Relaxed structures: MgSiO3

Biaxial strain was applied to MgSiO3 in the (100) plane. Positive strain is tensile. Indices refer to the conventional cell of the ordered crystal (P21/c). The atoms and the rest of the lattice relaxed, so that the only stress is the imposed one.

MgSiO3 (P21/c), relaxed in r2SCAN:
{"group": "P2_1/c", "cell": {"a": 18.274, "b": 8.821, "c": 5.181, "beta": 90.19}, "sites": [["Mg", "4e", 0.1257, 0.1534, 0.0726], ["Mg", "4e", 0.126, 0.511, 0.07], ["Mg", "4e", 0.3748, 0.6533, 0.1385], ["Mg", "4e", 0.3797, 0.0104, 0.1408], ["O", "4e", 0.054, 0.718, 0.0526], ["O", "4e", 0.0626, 0.0002, 0.248], ["O", "4e", 0.0654, 0.1602, 0.7399], ["O", "4e", 0.1857, 0.1621, 0.4134], ["O", "4e", 0.186, 0.5102, 0.3915], ["O", "4e", 0.1995, 0.7045, 0.7798], ["O", "4e", 0.3041, 0.2125, 0.1307], ["O", "4e", 0.3141, 0.0028, 0.455], ["O", "4e", 0.316, 0.6586, 0.4752], ["O", "4e", 0.4337, 0.0172, 0.8086], ["O", "4e", 0.438, 0.662, 0.8053], ["O", "4e", 0.4472, 0.1937, 0.3884], ["Si", "4e", 0.0228, 0.6595, 0.7671], ["Si", "4e", 0.2272, 0.6606, 0.4839], ["Si", "4e", 0.274, 0.1607, 0.4213], ["Si", "4e", 0.4734, 0.1633, 0.6953]]}

MgSiO3 (P21/c), relaxed in PBEsol:
{"group": "P2_1/c", "cell": {"a": 18.305, "b": 8.84, "c": 5.191, "beta": 90.17}, "sites": [["Mg", "4e", 0.1258, 0.1536, 0.0735], ["Mg", "4e", 0.1263, 0.5127, 0.0706], ["Mg", "4e", 0.3748, 0.6536, 0.1398], ["Mg", "4e", 0.38, 0.0114, 0.1422], ["O", "4e", 0.0542, 0.7177, 0.0536], ["O", "4e", 0.0626, 0.0008, 0.2491], ["O", "4e", 0.0659, 0.16, 0.7403], ["O", "4e", 0.1854, 0.1621, 0.415], ["O", "4e", 0.1862, 0.5099, 0.3925], ["O", "4e", 0.1992, 0.7035, 0.7837], ["O", "4e", 0.3044, 0.212, 0.1316], ["O", "4e", 0.3142, 0.0021, 0.456], ["O", "4e", 0.3164, 0.6587, 0.4773], ["O", "4e", 0.4337, 0.0167, 0.8093], ["O", "4e", 0.4378, 0.6624, 0.8062], ["O", "4e", 0.4468, 0.1929, 0.3871], ["Si", "4e", 0.0225, 0.6592, 0.7676], ["Si", "4e", 0.2273, 0.6605, 0.4867], ["Si", "4e", 0.2739, 0.1604, 0.4229], ["Si", "4e", 0.4733, 0.1631, 0.6947]]}

MgSiO3 (P21/c), relaxed in r2SCAN+D3(BJ):
{"group": "P2_1/c", "cell": {"a": 18.213, "b": 8.773, "c": 5.153, "beta": 90.1}, "sites": [["Mg", "4e", 0.1257, 0.1542, 0.0721], ["Mg", "4e", 0.1267, 0.5131, 0.0685], ["Mg", "4e", 0.3747, 0.654, 0.1426], ["Mg", "4e", 0.3802, 0.0112, 0.1445], ["O", "4e", 0.0542, 0.7173, 0.0541], ["O", "4e", 0.0623, 0.0013, 0.247], ["O", "4e", 0.0658, 0.1598, 0.7387], ["O", "4e", 0.1858, 0.1622, 0.4137], ["O", "4e", 0.1862, 0.5102, 0.3925], ["O", "4e", 0.1989, 0.7014, 0.7899], ["O", "4e", 0.3046, 0.2108, 0.1302], ["O", "4e", 0.3142, 0.0023, 0.4599], ["O", "4e", 0.3159, 0.6589, 0.4806], ["O", "4e", 0.4339, 0.0168, 0.8105], ["O", "4e", 0.4381, 0.6626, 0.8083], ["O", "4e", 0.4466, 0.192, 0.3849], ["Si", "4e", 0.0225, 0.659, 0.7677], ["Si", "4e", 0.2269, 0.6605, 0.4906], ["Si", "4e", 0.2741, 0.1606, 0.4228], ["Si", "4e", 0.4731, 0.1632, 0.6934]]}

MgSiO3 (P21/c), relaxed in HSE06:
{"group": "P2_1/c", "cell": {"a": 18.292, "b": 8.856, "c": 5.205, "beta": 90.3}, "sites": [["Mg", "4e", 0.1251, 0.5075, 0.0715], ["Mg", "4e", 0.1259, 0.152, 0.0723], ["Mg", "4e", 0.375, 0.6521, 0.1313], ["Mg", "4e", 0.3788, 0.0083, 0.1338], ["O", "4e", 0.0537, 0.7187, 0.0509], ["O", "4e", 0.0631, 0.5015, 0.749], ["O", "4e", 0.0649, 0.1606, 0.7415], ["O", "4e", 0.1854, 0.162, 0.4117], ["O", "4e", 0.1859, 0.5097, 0.388], ["O", "4e", 0.2002, 0.7096, 0.7619], ["O", "4e", 0.3034, 0.2147, 0.13], ["O", "4e", 0.3139, 0.0034, 0.4467], ["O", "4e", 0.3161, 0.6582, 0.4653], ["O", "4e", 0.4335, 0.0172, 0.8058], ["O", "4e", 0.4376, 0.6611, 0.7999], ["O", "4e", 0.4481, 0.1967, 0.3956], ["Si", "4e", 0.0232, 0.6604, 0.7664], ["Si", "4e", 0.2275, 0.6608, 0.4715], ["Si", "4e", 0.2737, 0.1609, 0.4178], ["Si", "4e", 0.4739, 0.1634, 0.6994]]}

MgSiO3 (P21/c), +1% biaxial strain in the (100) plane, relaxed in r2SCAN:
{"group": "P2_1/c", "cell": {"a": 18.181, "b": 8.909, "c": 5.233, "beta": 90.28}, "sites": [["Mg", "4e", 0.1251, 0.5065, 0.0724], ["Mg", "4e", 0.1257, 0.1523, 0.0734], ["Mg", "4e", 0.3748, 0.6524, 0.132], ["Mg", "4e", 0.3789, 0.0074, 0.1344], ["O", "4e", 0.0546, 0.7197, 0.0489], ["O", "4e", 0.063, 0.5013, 0.7499], ["O", "4e", 0.0649, 0.1617, 0.742], ["O", "4e", 0.1854, 0.163, 0.4128], ["O", "4e", 0.1856, 0.5099, 0.39], ["O", "4e", 0.1994, 0.7099, 0.7629], ["O", "4e", 0.3042, 0.2152, 0.1318], ["O", "4e", 0.3138, 0.0034, 0.4473], ["O", "4e", 0.3161, 0.6589, 0.4666], ["O", "4e", 0.4333, 0.0175, 0.8054], ["O", "4e", 0.4376, 0.6619, 0.8006], ["O", "4e", 0.4474, 0.1968, 0.3954], ["Si", "4e", 0.0239, 0.6609, 0.7655], ["Si", "4e", 0.2268, 0.6613, 0.4731], ["Si", "4e", 0.2743, 0.1615, 0.419], ["Si", "4e", 0.4732, 0.1639, 0.6988]]}

MgSiO3 (P21/c), +1% biaxial strain in the (100) plane, relaxed in PBEsol:
{"group": "P2_1/c", "cell": {"a": 18.204, "b": 8.929, "c": 5.243, "beta": 90.26}, "sites": [["Mg", "4e", 0.1253, 0.5082, 0.0729], ["Mg", "4e", 0.1258, 0.1526, 0.0743], ["Mg", "4e", 0.3749, 0.6527, 0.1337], ["Mg", "4e", 0.3793, 0.0085, 0.1363], ["O", "4e", 0.0548, 0.7191, 0.0501], ["O", "4e", 0.063, 0.5007, 0.7508], ["O", "4e", 0.0654, 0.1616, 0.7423], ["O", "4e", 0.1851, 0.1631, 0.4145], ["O", "4e", 0.1857, 0.5097, 0.391], ["O", "4e", 0.1991, 0.7086, 0.7677], ["O", "4e", 0.3046, 0.2145, 0.1326], ["O", "4e", 0.314, 0.0029, 0.4487], ["O", "4e", 0.3166, 0.6592, 0.4693], ["O", "4e", 0.4333, 0.0173, 0.8063], ["O", "4e", 0.4374, 0.6624, 0.802], ["O", "4e", 0.447, 0.1957, 0.3931], ["Si", "4e", 0.0236, 0.6606, 0.766], ["Si", "4e", 0.227, 0.6611, 0.4764], ["Si", "4e", 0.2743, 0.1613, 0.4207], ["Si", "4e", 0.4731, 0.1638, 0.6977]]}

MgSiO3 (P21/c), +1% biaxial strain in the (100) plane, relaxed in r2SCAN+D3(BJ):
{"group": "P2_1/c", "cell": {"a": 18.112, "b": 8.861, "c": 5.204, "beta": 90.2}, "sites": [["Mg", "4e", 0.1257, 0.1532, 0.0732], ["Mg", "4e", 0.1258, 0.5088, 0.0711], ["Mg", "4e", 0.3747, 0.6532, 0.1372], ["Mg", "4e", 0.3797, 0.0087, 0.1394], ["O", "4e", 0.0549, 0.7188, 0.0507], ["O", "4e", 0.0626, 0.5001, 0.749], ["O", "4e", 0.0653, 0.1614, 0.7408], ["O", "4e", 0.1855, 0.1631, 0.4137], ["O", "4e", 0.1857, 0.5102, 0.3916], ["O", "4e", 0.1989, 0.7061, 0.7755], ["O", "4e", 0.3048, 0.2134, 0.1318], ["O", "4e", 0.314, 0.0029, 0.453], ["O", "4e", 0.3161, 0.6592, 0.4735], ["O", "4e", 0.4334, 0.0175, 0.8078], ["O", "4e", 0.4378, 0.6627, 0.8047], ["O", "4e", 0.4467, 0.1944, 0.3899], ["Si", "4e", 0.0236, 0.6604, 0.7662], ["Si", "4e", 0.2266, 0.6612, 0.4815], ["Si", "4e", 0.2745, 0.1614, 0.4211], ["Si", "4e", 0.4728, 0.1639, 0.6957]]}

MgSiO3 (P21/c), +1% biaxial strain in the (100) plane, relaxed in HSE06:
{"group": "P2_1/c", "cell": {"a": 18.218, "b": 8.946, "c": 5.26, "beta": 90.3}, "sites": [["Mg", "4e", 0.1242, 0.5029, 0.0726], ["Mg", "4e", 0.1259, 0.1507, 0.0723], ["Mg", "4e", 0.3751, 0.6507, 0.1225], ["Mg", "4e", 0.3774, 0.0043, 0.1243], ["O", "4e", 0.054, 0.7209, 0.0462], ["O", "4e", 0.0636, 0.5031, 0.751], ["O", "4e", 0.0644, 0.1618, 0.7434], ["O", "4e", 0.1852, 0.1629, 0.4097], ["O", "4e", 0.1853, 0.5095, 0.3852], ["O", "4e", 0.1999, 0.716, 0.7415], ["O", "4e", 0.3033, 0.2175, 0.1293], ["O", "4e", 0.3136, 0.0044, 0.4369], ["O", "4e", 0.316, 0.6587, 0.4537], ["O", "4e", 0.4332, 0.0167, 0.8019], ["O", "4e", 0.4368, 0.6606, 0.7929], ["O", "4e", 0.4488, 0.2019, 0.4074], ["Si", "4e", 0.0242, 0.6617, 0.7645], ["Si", "4e", 0.227, 0.6614, 0.458], ["Si", "4e", 0.274, 0.1618, 0.4137], ["Si", "4e", 0.4741, 0.1637, 0.7058]]}

MgSiO3 (P21/c), +2% biaxial strain in the (100) plane, relaxed in r2SCAN:
{"group": "P2_1/c", "cell": {"a": 18.102, "b": 8.998, "c": 5.285, "beta": 90.29}, "sites": [["Mg", "4e", 0.1242, 0.5021, 0.0737], ["Mg", "4e", 0.1257, 0.1512, 0.0736], ["Mg", "4e", 0.3749, 0.6512, 0.124], ["Mg", "4e", 0.3776, 0.0038, 0.1258], ["O", "4e", 0.055, 0.7218, 0.0445], ["O", "4e", 0.0635, 0.5031, 0.7515], ["O", "4e", 0.0646, 0.1629, 0.7436], ["O", "4e", 0.1851, 0.5098, 0.3876], ["O", "4e", 0.1852, 0.164, 0.4114], ["O", "4e", 0.1993, 0.7161, 0.7437], ["O", "4e", 0.3041, 0.2178, 0.1318], ["O", "4e", 0.3135, 0.0044, 0.4385], ["O", "4e", 0.316, 0.6595, 0.4563], ["O", "4e", 0.433, 0.0172, 0.8017], ["O", "4e", 0.4369, 0.6615, 0.7942], ["O", "4e", 0.4479, 0.2016, 0.4057], ["Si", "4e", 0.0248, 0.6622, 0.7637], ["Si", "4e", 0.2263, 0.662, 0.4605], ["Si", "4e", 0.2747, 0.1624, 0.4158], ["Si", "4e", 0.4734, 0.1643, 0.7042]]}

MgSiO3 (P21/c), +2% biaxial strain in the (100) plane, relaxed in PBEsol:
{"group": "P2_1/c", "cell": {"a": 18.121, "b": 9.017, "c": 5.295, "beta": 90.28}, "sites": [["Mg", "4e", 0.1244, 0.5037, 0.0742], ["Mg", "4e", 0.1258, 0.1515, 0.0744], ["Mg", "4e", 0.3749, 0.6516, 0.1262], ["Mg", "4e", 0.3781, 0.005, 0.1283], ["O", "4e", 0.0552, 0.7208, 0.0461], ["O", "4e", 0.0634, 0.5023, 0.7524], ["O", "4e", 0.0649, 0.163, 0.7439], ["O", "4e", 0.1849, 0.1641, 0.4131], ["O", "4e", 0.1852, 0.5098, 0.3886], ["O", "4e", 0.1989, 0.7143, 0.7498], ["O", "4e", 0.3047, 0.217, 0.1323], ["O", "4e", 0.3137, 0.0039, 0.4405], ["O", "4e", 0.3165, 0.6597, 0.4596], ["O", "4e", 0.4329, 0.0171, 0.8029], ["O", "4e", 0.4368, 0.6621, 0.7959], ["O", "4e", 0.4475, 0.1998, 0.4035], ["Si", "4e", 0.0246, 0.6619, 0.7643], ["Si", "4e", 0.2264, 0.6618, 0.4647], ["Si", "4e", 0.2747, 0.1623, 0.4173], ["Si", "4e", 0.4732, 0.1644, 0.7035]]}

MgSiO3 (P21/c), +2% biaxial strain in the (100) plane, relaxed in r2SCAN+D3(BJ):
{"group": "P2_1/c", "cell": {"a": 18.022, "b": 8.948, "c": 5.255, "beta": 90.28}, "sites": [["Mg", "4e", 0.1248, 0.5043, 0.0731], ["Mg", "4e", 0.1256, 0.1523, 0.0738], ["Mg", "4e", 0.3748, 0.6523, 0.1303], ["Mg", "4e", 0.3787, 0.0055, 0.1324], ["O", "4e", 0.0555, 0.7205, 0.0465], ["O", "4e", 0.063, 0.5014, 0.751], ["O", "4e", 0.0648, 0.1628, 0.7426], ["O", "4e", 0.1853, 0.51, 0.3899], ["O", "4e", 0.1853, 0.164, 0.4128], ["O", "4e", 0.1988, 0.7116, 0.758], ["O", "4e", 0.305, 0.2162, 0.1324], ["O", "4e", 0.3137, 0.0038, 0.4454], ["O", "4e", 0.316, 0.6596, 0.4643], ["O", "4e", 0.433, 0.0176, 0.8045], ["O", "4e", 0.4374, 0.6625, 0.7997], ["O", "4e", 0.447, 0.1979, 0.3978], ["Si", "4e", 0.0247, 0.6616, 0.7643], ["Si", "4e", 0.226, 0.662, 0.4702], ["Si", "4e", 0.2749, 0.1623, 0.4185], ["Si", "4e", 0.4726, 0.1644, 0.6998]]}

MgSiO3 (P21/c), +3% biaxial strain in the (100) plane, relaxed in r2SCAN:
{"group": "P2_1/c", "cell": {"a": 18.037, "b": 9.086, "c": 5.337, "beta": 90.23}, "sites": [["Mg", "4e", 0.1238, 0.0023, 0.5744], ["Mg", "4e", 0.1257, 0.15, 0.0738], ["Mg", "4e", 0.375, 0.6498, 0.1149], ["Mg", "4e", 0.3762, 0.5004, 0.6157], ["O", "4e", 0.0548, 0.725, 0.0383], ["O", "4e", 0.064, 0.5046, 0.7543], ["O", "4e", 0.0643, 0.1637, 0.7458], ["O", "4e", 0.1847, 0.5098, 0.3854], ["O", "4e", 0.1851, 0.1649, 0.4094], ["O", "4e", 0.1989, 0.7228, 0.7236], ["O", "4e", 0.3041, 0.2207, 0.1308], ["O", "4e", 0.3134, 0.0056, 0.4288], ["O", "4e", 0.3158, 0.6604, 0.4446], ["O", "4e", 0.4329, 0.0162, 0.7974], ["O", "4e", 0.4361, 0.6611, 0.7865], ["O", "4e", 0.4486, 0.208, 0.4206], ["Si", "4e", 0.0255, 0.663, 0.7614], ["Si", "4e", 0.2257, 0.6626, 0.4474], ["Si", "4e", 0.275, 0.1633, 0.4117], ["Si", "4e", 0.4738, 0.1644, 0.7124]]}

MgSiO3 (P21/c), +3% biaxial strain in the (100) plane, relaxed in PBEsol:
{"group": "P2_1/c", "cell": {"a": 18.042, "b": 9.106, "c": 5.347, "beta": 90.25}, "sites": [["Mg", "4e", 0.1238, 0.0007, 0.575], ["Mg", "4e", 0.1258, 0.1504, 0.0746], ["Mg", "4e", 0.3751, 0.6504, 0.1176], ["Mg", "4e", 0.3767, 0.001, 0.1188], ["O", "4e", 0.0553, 0.7236, 0.0406], ["O", "4e", 0.0641, 0.5041, 0.7545], ["O", "4e", 0.0647, 0.1639, 0.7459], ["O", "4e", 0.1846, 0.5098, 0.3864], ["O", "4e", 0.1848, 0.1651, 0.4112], ["O", "4e", 0.1985, 0.7207, 0.73], ["O", "4e", 0.3046, 0.2196, 0.1317], ["O", "4e", 0.3136, 0.005, 0.4313], ["O", "4e", 0.3163, 0.6606, 0.4484], ["O", "4e", 0.4327, 0.0164, 0.7989], ["O", "4e", 0.436, 0.6618, 0.7887], ["O", "4e", 0.448, 0.2058, 0.4163], ["Si", "4e", 0.0254, 0.6629, 0.7622], ["Si", "4e", 0.2258, 0.6626, 0.4517], ["Si", "4e", 0.2751, 0.1631, 0.4137], ["Si", "4e", 0.4734, 0.1645, 0.7102]]}

MgSiO3 (P21/c), +3% biaxial strain in the (100) plane, relaxed in r2SCAN+D3(BJ):
{"group": "P2_1/c", "cell": {"a": 17.943, "b": 9.036, "c": 5.307, "beta": 90.29}, "sites": [["Mg", "4e", 0.1241, 0.0001, 0.5751], ["Mg", "4e", 0.1257, 0.1513, 0.0748], ["Mg", "4e", 0.3749, 0.6511, 0.1225], ["Mg", "4e", 0.3774, 0.0019, 0.1241], ["O", "4e", 0.0557, 0.7229, 0.0418], ["O", "4e", 0.0636, 0.5032, 0.7532], ["O", "4e", 0.0644, 0.164, 0.7451], ["O", "4e", 0.1849, 0.5096, 0.3885], ["O", "4e", 0.1851, 0.165, 0.4121], ["O", "4e", 0.1986, 0.7183, 0.7389], ["O", "4e", 0.305, 0.2187, 0.1329], ["O", "4e", 0.3134, 0.0045, 0.4366], ["O", "4e", 0.3162, 0.6603, 0.4544], ["O", "4e", 0.4327, 0.0173, 0.801], ["O", "4e", 0.4367, 0.6622, 0.7932], ["O", "4e", 0.4475, 0.2026, 0.4085], ["Si", "4e", 0.0256, 0.6627, 0.7625], ["Si", "4e", 0.2257, 0.6624, 0.458], ["Si", "4e", 0.2753, 0.163, 0.4159], ["Si", "4e", 0.4729, 0.1648, 0.7056]]}

MgSiO3 (P21/c), +3% biaxial strain in the (100) plane, other dimensions held, relaxed in r2SCAN:
{"group": "P2_1/c", "cell": {"a": 18.274, "b": 9.086, "c": 5.337, "beta": 90.19}, "sites": [["Mg", "4e", 0.1237, 0.0018, 0.5733], ["Mg", "4e", 0.1257, 0.149, 0.0721], ["Mg", "4e", 0.3752, 0.6485, 0.109], ["Mg", "4e", 0.3753, 0.5005, 0.6095], ["O", "4e", 0.0533, 0.7251, 0.0386], ["O", "4e", 0.0642, 0.1621, 0.7455], ["O", "4e", 0.0643, 0.5055, 0.7538], ["O", "4e", 0.185, 0.509, 0.3826], ["O", "4e", 0.185, 0.1634, 0.4061], ["O", "4e", 0.1997, 0.7272, 0.7099], ["O", "4e", 0.3026, 0.2215, 0.127], ["O", "4e", 0.3133, 0.0061, 0.4229], ["O", "4e", 0.3156, 0.6593, 0.4364], ["O", "4e", 0.4334, 0.015, 0.7947], ["O", "4e", 0.4356, 0.6593, 0.7815], ["O", "4e", 0.4501, 0.2118, 0.429], ["Si", "4e", 0.0246, 0.6626, 0.7618], ["Si", "4e", 0.2265, 0.6619, 0.4378], ["Si", "4e", 0.274, 0.1628, 0.4071], ["Si", "4e", 0.4752, 0.1634, 0.7174]]}

MgSiO3 (P21/c), +3% biaxial strain in the (100) plane, other dimensions held, relaxed in PBEsol:
{"group": "P2_1/c", "cell": {"a": 18.305, "b": 9.106, "c": 5.347, "beta": 90.17}, "sites": [["Mg", "4e", 0.1237, 0.0002, 0.5738], ["Mg", "4e", 0.1258, 0.1493, 0.0726], ["Mg", "4e", 0.3752, 0.649, 0.1111], ["Mg", "4e", 0.3756, 0.0009, 0.1117], ["O", "4e", 0.0536, 0.7236, 0.041], ["O", "4e", 0.0644, 0.5051, 0.7539], ["O", "4e", 0.0646, 0.1622, 0.7455], ["O", "4e", 0.1846, 0.1635, 0.4077], ["O", "4e", 0.185, 0.5089, 0.3831], ["O", "4e", 0.1994, 0.7253, 0.7152], ["O", "4e", 0.3029, 0.2204, 0.1274], ["O", "4e", 0.3135, 0.0057, 0.425], ["O", "4e", 0.316, 0.6595, 0.4394], ["O", "4e", 0.4333, 0.015, 0.796], ["O", "4e", 0.4354, 0.6598, 0.7828], ["O", "4e", 0.4497, 0.2101, 0.426], ["Si", "4e", 0.0245, 0.6624, 0.7626], ["Si", "4e", 0.2267, 0.6618, 0.4412], ["Si", "4e", 0.2739, 0.1626, 0.4088], ["Si", "4e", 0.4751, 0.1634, 0.7161]]}

MgSiO3 (P21/c), +3% biaxial strain in the (100) plane, other dimensions held, relaxed in r2SCAN+D3(BJ):
{"group": "P2_1/c", "cell": {"a": 18.212, "b": 9.036, "c": 5.307, "beta": 90.1}, "sites": [["Mg", "4e", 0.1239, 0.5005, 0.0741], ["Mg", "4e", 0.1257, 0.1504, 0.0732], ["Mg", "4e", 0.375, 0.6499, 0.1163], ["Mg", "4e", 0.3763, 0.0017, 0.1174], ["O", "4e", 0.0541, 0.7233, 0.0416], ["O", "4e", 0.0639, 0.5041, 0.753], ["O", "4e", 0.0643, 0.1624, 0.7448], ["O", "4e", 0.185, 0.1636, 0.4092], ["O", "4e", 0.1851, 0.5089, 0.3854], ["O", "4e", 0.1994, 0.7221, 0.7264], ["O", "4e", 0.3033, 0.2194, 0.129], ["O", "4e", 0.3133, 0.0051, 0.4311], ["O", "4e", 0.3158, 0.6593, 0.4462], ["O", "4e", 0.4332, 0.0158, 0.7982], ["O", "4e", 0.4362, 0.6602, 0.7875], ["O", "4e", 0.4492, 0.2066, 0.4178], ["Si", "4e", 0.0247, 0.6622, 0.7628], ["Si", "4e", 0.2265, 0.6616, 0.4488], ["Si", "4e", 0.2742, 0.1625, 0.4116], ["Si", "4e", 0.4745, 0.1637, 0.7112]]}
